Relaxed structures: C6H22Cl4N2Sn

In C6H22Cl4N2Sn, every Cl atom was replaced by F or Br. Each began in the structure of C6H22Cl4N2Sn, and the atoms and the lattice relaxed within its symmetry.

C6H22Cl4N2Sn (P-1), relaxed in r2SCAN+D3(BJ):
{"group": "P-1", "cell": {"a": 6.569, "b": 7.237, "c": 8.162, "alpha": 108.62, "beta": 98.46, "gamma": 93.82}, "sites": [["C", "2i", 0.0602, 0.9263, 0.2389], ["C", "2i", 0.2677, 0.3698, 0.5991], ["C", "2i", 0.2912, 0.8308, 0.0203], ["Cl", "2i", 0.2551, 0.4092, 0.1907], ["Cl", "2i", 0.3454, 0.8355, 0.608], ["H", "2i", 0.0452, 0.93, 0.3704], ["H", "2i", 0.0647, 0.0732, 0.2303], ["H", "2i", 0.0668, 0.1713, 0.8567], ["H", "2i", 0.1165, 0.3716, 0.5248], ["H", "2i", 0.1606, 0.7368, 0.9266], ["H", "2i", 0.2589, 0.7127, 0.2157], ["H", "2i", 0.2787, 0.4562, 0.7367], ["H", "2i", 0.2977, 0.2201, 0.5855], ["H", "2i", 0.3011, 0.9764, 0.0087], ["H", "2i", 0.3802, 0.9415, 0.2891], ["H", "2i", 0.4345, 0.7674, 0.9985], ["N", "2i", 0.2576, 0.8492, 0.2002], ["Sn", "1h", 0.5, 0.5, 0.5]]}

C6H22Cl4N2Sn (P-1), relaxed in rVV10:
{"group": "P-1", "cell": {"a": 6.547, "b": 7.254, "c": 8.243, "alpha": 108.87, "beta": 98.2, "gamma": 94.13}, "sites": [["C", "2i", 0.0597, 0.9252, 0.2347], ["C", "2i", 0.2607, 0.3682, 0.5987], ["C", "2i", 0.2925, 0.8262, 0.0143], ["Cl", "2i", 0.2541, 0.4043, 0.1857], ["Cl", "2i", 0.3407, 0.8402, 0.6056], ["H", "2i", 0.0454, 0.9298, 0.3663], ["H", "2i", 0.0658, 0.0729, 0.2262], ["H", "2i", 0.0697, 0.1727, 0.8601], ["H", "2i", 0.1095, 0.3709, 0.5238], ["H", "2i", 0.1606, 0.7306, 0.9209], ["H", "2i", 0.258, 0.7082, 0.2092], ["H", "2i", 0.2727, 0.4557, 0.7361], ["H", "2i", 0.2914, 0.2176, 0.5834], ["H", "2i", 0.3026, 0.9722, 0.0025], ["H", "2i", 0.3835, 0.9389, 0.2834], ["H", "2i", 0.4374, 0.7629, 0.9927], ["N", "2i", 0.2584, 0.8461, 0.1945], ["Sn", "1h", 0.5, 0.5, 0.5]]}

C6H22F4N2Sn (P-1), relaxed in rVV10:
{"group": "P-1", "cell": {"a": 6.145, "b": 6.272, "c": 8.676, "alpha": 108.55, "beta": 108.96, "gamma": 94.17}, "sites": [["C", "2i", 0.1629, 0.3196, 0.1954], ["C", "2i", 0.2706, 0.7574, 0.9562], ["C", "2i", 0.3336, 0.2157, 0.5729], ["F", "2i", 0.0237, 0.1684, 0.7706], ["F", "2i", 0.1789, 0.7376, 0.5662], ["H", "2i", 0.0519, 0.4378, 0.7872], ["H", "2i", 0.0884, 0.6289, 0.6891], ["H", "2i", 0.1605, 0.1485, 0.2027], ["H", "2i", 0.1773, 0.3156, 0.0718], ["H", "2i", 0.2426, 0.7585, 0.0749], ["H", "2i", 0.2885, 0.9316, 0.9549], ["H", "2i", 0.3054, 0.3878, 0.5775], ["H", "2i", 0.3062, 0.4445, 0.3077], ["H", "2i", 0.4191, 0.1468, 0.4803], ["H", "2i", 0.4277, 0.6893, 0.9489], ["H", "2i", 0.4424, 0.2205, 0.7025], ["N", "2i", 0.0631, 0.6114, 0.7996], ["Sn", "1b", 0, 0, 0.5]]}

C6H22Br4N2Sn (P-1), relaxed in rVV10:
{"group": "P-1", "cell": {"a": 6.752, "b": 7.531, "c": 8.442, "alpha": 108.55, "beta": 96.46, "gamma": 95.24}, "sites": [["Br", "2i", 0.2548, 0.4004, 0.176], ["Br", "2i", 0.3315, 0.843, 0.6098], ["C", "2i", 0.0639, 0.9234, 0.2377], ["C", "2i", 0.2631, 0.3688, 0.5967], ["C", "2i", 0.2889, 0.8327, 0.017], ["H", "2i", 0.0508, 0.9263, 0.3663], ["H", "2i", 0.0618, 0.1707, 0.8518], ["H", "2i", 0.0701, 0.066, 0.2298], ["H", "2i", 0.1194, 0.3704, 0.5231], ["H", "2i", 0.1611, 0.7408, 0.9285], ["H", "2i", 0.255, 0.7151, 0.2065], ["H", "2i", 0.2715, 0.4536, 0.7298], ["H", "2i", 0.2934, 0.2245, 0.5824], ["H", "2i", 0.2992, 0.9743, 0.0065], ["H", "2i", 0.377, 0.937, 0.2775], ["H", "2i", 0.4287, 0.7727, 0.9926], ["N", "2i", 0.2554, 0.8485, 0.193], ["Sn", "1h", 0.5, 0.5, 0.5]]}

C6H22Br4N2Sn (P-1), held on the lattice of C6H22Cl4N2Sn, relaxed in r2SCAN+D3(BJ) (doubtful):
{"group": "P-1", "cell": {"a": 6.569, "b": 7.238, "c": 8.161, "alpha": 108.53, "beta": 98.49, "gamma": 93.79}, "sites": [["Br", "2i", 0.2492, 0.4014, 0.1714], ["Br", "2i", 0.3266, 0.8427, 0.6112], ["C", "2i", 0.0582, 0.9344, 0.2386], ["C", "2i", 0.2664, 0.3675, 0.5973], ["C", "2i", 0.2909, 0.8382, 0.021], ["H", "2i", 0.0453, 0.941, 0.371], ["H", "2i", 0.063, 0.0801, 0.2275], ["H", "2i", 0.0703, 0.1631, 0.8544], ["H", "2i", 0.116, 0.3693, 0.5219], ["H", "2i", 0.1626, 0.743, 0.9257], ["H", "2i", 0.2526, 0.718, 0.213], ["H", "2i", 0.2765, 0.4542, 0.7347], ["H", "2i", 0.2966, 0.218, 0.5841], ["H", "2i", 0.3003, 0.9837, 0.0095], ["H", "2i", 0.3772, 0.9444, 0.2891], ["H", "2i", 0.4353, 0.7762, 0.002], ["N", "2i", 0.2537, 0.8553, 0.1992], ["Sn", "1h", 0.5, 0.5, 0.5]]}

C6H22Br4N2Sn (P-1), held on the lattice of C6H22Cl4N2Sn, relaxed in rVV10:
{"group": "P-1", "cell": {"a": 6.543, "b": 7.249, "c": 8.234, "alpha": 108.79, "beta": 98.19, "gamma": 94.0}, "sites": [["Br", "2i", 0.2466, 0.3953, 0.1673], ["Br", "2i", 0.3215, 0.8472, 0.6092], ["C", "2i", 0.0597, 0.9324, 0.2364], ["C", "2i", 0.2606, 0.3669, 0.599], ["C", "2i", 0.2928, 0.8343, 0.0147], ["H", "2i", 0.049, 0.9384, 0.3689], ["H", "2i", 0.0659, 0.0794, 0.2266], ["H", "2i", 0.0719, 0.1645, 0.8554], ["H", "2i", 0.1095, 0.3695, 0.5236], ["H", "2i", 0.1631, 0.7384, 0.9196], ["H", "2i", 0.2532, 0.7115, 0.2054], ["H", "2i", 0.2726, 0.4554, 0.7362], ["H", "2i", 0.2915, 0.2166, 0.5846], ["H", "2i", 0.3022, 0.9809, 0.0042], ["H", "2i", 0.3823, 0.9393, 0.2831], ["H", "2i", 0.4388, 0.7722, 0.9948], ["N", "2i", 0.2558, 0.8507, 0.1932], ["Sn", "1h", 0.5, 0.5, 0.5]]}
